Crystal record: VMoO5 (Pmma)

VMoO5 was modelled from IrMoO5 (Pmc21; itself made from Ta2O5 by substitution) by replacing Ir by V.

Method
The geometry is from r2SCAN (VASP, 520 eV cutoff) under symmetry constraints. Values from PBEsol (VASP) and the machine-learned potential MACE-MPA-0 follow a separate relaxation.

Computing times, on virtual CPUs of a shared Intel Xeon server
Method | k-points | One run
r2SCAN (VASP) | 9×5×5 | not given
r2SCAN (GPAW) | 9×5×5 | 15 min on 8 CPUs
PBEsol (VASP) | 9×5×5 | not given
r2SCAN+rVV10 (VASP) | 9×5×5 | not given
HSE06 (VASP) | 5×3×3 | not given
MACE-MPA-0 | n/a | under 1 s on 1 CPU
One run is the wall time to compute the 14-atom cell from scratch, at fixed geometry with those k-points, plus any analysis of its bands, orbitals and charges, which differs between methods.

A machine-learned potential finds that this structure, once disturbed, distorts and gains at least 58 meV per atom. r2SCAN tends to overstate a metal's moments. r2SCAN often misses the gap of magnetic compounds like this one. The density of states is a broadened average over interpolated bands, and can be 20% or more from the value at the Fermi level itself. The spins were started parallel, and another order may lie lower.

Structure
The crystal is orthorhombic (Pmma). Its primitive cell in POSCAR format:
VMoO5
1.0
0 3.695 0
5.9857 0 0
0 0 -7.0101
O Mo V
10 2 2
Direct
0 0 0.8929
0 0.4335 0.1429
0 0.5665 0.6429
0 0 0.3929
0.5 0.3156 0.8276
0.5 0.1278 0.1429
0.5 0.8722 0.6429
0.5 0.6844 0.3276
0.5 0.6844 0.9581
0.5 0.3156 0.4581
0.5 0.4653 0.1429
0.5 0.5347 0.6429
0.5 0 0.8929
0.5 0 0.3929

Properties
Property | r2SCAN | PBEsol | MACE-MPA-0
Formation energy (eV/atom) | −2.236 | n/a | n/a
Spin moment per atom (μB) | 0.12 | 0.03 | n/a
Volume per atom (Å³) | 11.07 | n/a | 11.80
Density of states within 0.4 eV of E_F (states/eV per atom) | 0.28 | 0.40 | n/a

It has no band gap in r2SCAN, and the states at the Fermi level are mainly V d and Mo d.

Stability
At 0 K, MACE-MPA-0 finds it unstable against strain.